Relaxed structures: Sr2PdCu3Sn4

One point defect at a time was put into Sr2PdCu3Sn4: Cu vacancy (4-fold site); Pd-on-Sn antisite (site 2 of 3). The perfect cell has 30 atoms. Its lattice was held, and the atoms relaxed.

Sr2PdCu3Sn4 (P-4m2), relaxed in r2SCAN:
{"group": "P-4m2", "cell": {"a": 4.596, "c": 10.645}, "sites": [["Cu", "1b", 0.5, 0.5, 0], ["Cu", "2g", 0, 0.5, 0.3684], ["Pd", "1a", 0, 0, 0], ["Sn", "1c", 0.5, 0.5, 0.5], ["Sn", "1d", 0, 0, 0.5], ["Sn", "2g", 0, 0.5, 0.1238], ["Sr", "2g", 0, 0.5, 0.7579]]}

Sr2PdCu3Sn4 (P-4m2), relaxed in PBEsol:
{"group": "P-4m2", "cell": {"a": 4.555, "c": 10.557}, "sites": [["Cu", "1b", 0.5, 0.5, 0], ["Cu", "2g", 0, 0.5, 0.3683], ["Pd", "1a", 0, 0, 0], ["Sn", "1c", 0.5, 0.5, 0.5], ["Sn", "1d", 0, 0, 0.5], ["Sn", "2g", 0, 0.5, 0.1248], ["Sr", "2g", 0, 0.5, 0.7582]]}

Sr2PdCu3Sn4 (P-4m2), relaxed in r2SCAN+D3(BJ)-ATM:
{"group": "P-4m2", "cell": {"a": 4.57, "c": 10.607}, "sites": [["Cu", "1b", 0.5, 0.5, 0], ["Cu", "2g", 0, 0.5, 0.3682], ["Pd", "1a", 0, 0, 0], ["Sn", "1c", 0.5, 0.5, 0.5], ["Sn", "1d", 0, 0, 0.5], ["Sn", "2g", 0, 0.5, 0.1245], ["Sr", "2g", 0, 0.5, 0.7576]]}

A neutral Cu vacancy (4-fold site) in Sr2PdCu3Sn4 (P-4m2), 30-atom cell, relaxed in r2SCAN:
{"group": "C222", "cell": {"a": 6.5, "b": 19.501, "c": 10.645}, "sites": [["Cu", "4g", 0, 0.3268, 0], ["Cu", "4k", 0.25, 0.25, 0.625], ["Cu", "8l", 0.2487, 0.0819, 0.3613], ["Pd", "2b", 0, 0.5, 0], ["Pd", "4g", 0, 0.1714, 0], ["Sn", "2c", 0, 0.5, 0.5], ["Sn", "2d", 0, 0, 0.5], ["Sn", "4h", 0, 0.1646, 0.5], ["Sn", "4h", 0, 0.3357, 0.5], ["Sn", "4k", 0.25, 0.25, 0.8678], ["Sn", "8l", 0.2474, 0.0849, 0.1124], ["Sr", "4k", 0.25, 0.25, 0.2458], ["Sr", "8l", 0.2495, 0.4174, 0.7613]]}

A neutral Cu vacancy (4-fold site) in Sr2PdCu3Sn4 (P-4m2), 30-atom cell, relaxed in PBEsol:
{"group": "C222", "cell": {"a": 6.442, "b": 19.327, "c": 10.557}, "sites": [["Cu", "4g", 0, 0.3276, 0], ["Cu", "4k", 0.25, 0.25, 0.6245], ["Cu", "8l", 0.2485, 0.0818, 0.3605], ["Pd", "2b", 0, 0.5, 0], ["Pd", "4g", 0, 0.1724, 0], ["Sn", "2c", 0, 0.5, 0.5], ["Sn", "2d", 0, 0, 0.5], ["Sn", "4h", 0, 0.1644, 0.5], ["Sn", "4h", 0, 0.3358, 0.5], ["Sn", "4k", 0.25, 0.25, 0.8661], ["Sn", "8l", 0.2427, 0.0838, 0.1123], ["Sr", "4k", 0.25, 0.25, 0.2454], ["Sr", "8l", 0.2472, 0.4172, 0.7609]]}

A neutral Cu vacancy (4-fold site) in Sr2PdCu3Sn4 (P-4m2), 30-atom cell, relaxed in r2SCAN+D3(BJ)-ATM:
{"group": "C222", "cell": {"a": 6.463, "b": 19.39, "c": 10.607}, "sites": [["Cu", "4g", 0, 0.3273, 0], ["Cu", "4k", 0.25, 0.25, 0.6252], ["Cu", "8l", 0.2486, 0.0819, 0.3609], ["Pd", "2b", 0, 0.5, 0], ["Pd", "4g", 0, 0.1716, 0], ["Sn", "2c", 0, 0.5, 0.5], ["Sn", "2d", 0, 0, 0.5], ["Sn", "4h", 0, 0.1646, 0.5], ["Sn", "4h", 0, 0.3357, 0.5], ["Sn", "4k", 0.25, 0.25, 0.8672], ["Sn", "8l", 0.2457, 0.0844, 0.1127], ["Sr", "4k", 0.25, 0.25, 0.2459], ["Sr", "8l", 0.2488, 0.4173, 0.7609]]}

A neutral Pd-on-Sn antisite (site 2 of 3) in Sr2PdCu3Sn4 (P-4m2), 30-atom cell, relaxed in r2SCAN:
{"group": "C222", "cell": {"a": 6.5, "b": 19.501, "c": 10.645}, "sites": [["Cu", "2b", 0, 0.5, 0], ["Cu", "4g", 0, 0.1667, 0], ["Cu", "4k", 0.25, 0.25, 0.3725], ["Cu", "8l", 0.2451, 0.4183, 0.629], ["Pd", "2a", 0, 0, 0], ["Pd", "2d", 0, 0, 0.5], ["Pd", "4g", 0, 0.3331, 0], ["Sn", "2c", 0, 0.5, 0.5], ["Sn", "4h", 0, 0.1589, 0.5], ["Sn", "4h", 0, 0.3309, 0.5], ["Sn", "4k", 0.25, 0.25, 0.1254], ["Sn", "8l", 0.2495, 0.4166, 0.8752], ["Sr", "4k", 0.25, 0.25, 0.7568], ["Sr", "8l", 0.2483, 0.082, 0.2461]]}

A neutral Pd-on-Sn antisite (site 2 of 3) in Sr2PdCu3Sn4 (P-4m2), 30-atom cell, relaxed in PBEsol:
{"group": "C222", "cell": {"a": 6.442, "b": 19.327, "c": 10.557}, "sites": [["Cu", "2b", 0, 0.5, 0], ["Cu", "4g", 0, 0.1677, 0], ["Cu", "4k", 0.25, 0.25, 0.3739], ["Cu", "8l", 0.2458, 0.4189, 0.6302], ["Pd", "2a", 0, 0, 0], ["Pd", "2d", 0, 0, 0.5], ["Pd", "4g", 0, 0.3321, 0], ["Sn", "2c", 0, 0.5, 0.5], ["Sn", "4h", 0, 0.1584, 0.5], ["Sn", "4h", 0, 0.3317, 0.5], ["Sn", "4k", 0.25, 0.25, 0.1283], ["Sn", "8l", 0.2491, 0.4161, 0.8752], ["Sr", "4k", 0.25, 0.25, 0.756], ["Sr", "8l", 0.2477, 0.0817, 0.2455]]}

A neutral Pd-on-Sn antisite (site 2 of 3) in Sr2PdCu3Sn4 (P-4m2), 30-atom cell, relaxed in r2SCAN+D3(BJ)-ATM:
{"group": "C222", "cell": {"a": 6.463, "b": 19.39, "c": 10.607}, "sites": [["Cu", "2b", 0, 0.5, 0], ["Cu", "4g", 0, 0.1667, 0], ["Cu", "4k", 0.25, 0.25, 0.3722], ["Cu", "8l", 0.2451, 0.4183, 0.6293], ["Pd", "2a", 0, 0, 0], ["Pd", "2d", 0, 0, 0.5], ["Pd", "4g", 0, 0.3331, 0], ["Sn", "2c", 0, 0.5, 0.5], ["Sn", "4h", 0, 0.1591, 0.5], ["Sn", "4h", 0, 0.331, 0.5], ["Sn", "4k", 0.25, 0.25, 0.1261], ["Sn", "8l", 0.2495, 0.4166, 0.8746], ["Sr", "4k", 0.25, 0.25, 0.7564], ["Sr", "8l", 0.2482, 0.082, 0.2464]]}
